Relaxed structures: HfWO4

Films of HfWO4 with (101) faces were cut to different thicknesses. Each has the bulk's composition, and bare surfaces. Indices refer to the conventional cell of the ordered crystal (P4/mmm). On the cubic axes of the simpler crystal in which W and Hf aren't told apart, (101) is of the type {111}. The in-plane lattice was held at the bulk's, and all atoms relaxed.

The (101) surface of HfWO4 (P4/mmm), 5.7 Å film, relaxed in PBEsol (VASP):
12
Lattice="6.0156 0 0 0 3.5381 0 0 0 17.3434" pbc="T T F"
O 0.01 0 6.505
O 2.972 1.769 6.511
Hf 3.89 0 7.257
W 0.857 1.769 7.284
O 1.877 0 7.975
O 4.978 1.769 8.043
O 0.811 1.769 9.3
O 3.912 0 9.368
Hf 1.899 0 10.086
W 4.931 1.769 10.059
O 5.779 0 10.839
O 2.816 1.769 10.832

The (101) surface of HfWO4 (P4/mmm), 11.4 Å film, relaxed in PBEsol (VASP):
24
Lattice="6.0156 0 0 0 3.5381 0 0 0 23.0595" pbc="T T F"
O 2.781 1.769 6.345
O 0.053 0 6.659
W 1.037 1.769 7.21
Hf 3.94 0 7.327
O 4.836 1.769 7.923
O 1.95 0 8.001
O 0.802 1.769 9.262
O 3.95 0 9.414
Hf 1.84 0 10.12
W 4.895 1.769 10.096
O 5.823 0 10.769
O 2.852 1.769 10.821
O 4.79 1.769 12.238
O 1.82 0 12.291
Hf 5.802 0 12.94
W 2.747 1.769 12.964
O 3.692 0 13.645
O 0.825 1.769 13.798
O 5.693 0 15.058
O 2.807 1.769 15.137
Hf 3.703 0 15.732
W 0.589 1.769 15.849
O 1.574 0 16.401
O 4.861 1.769 16.714
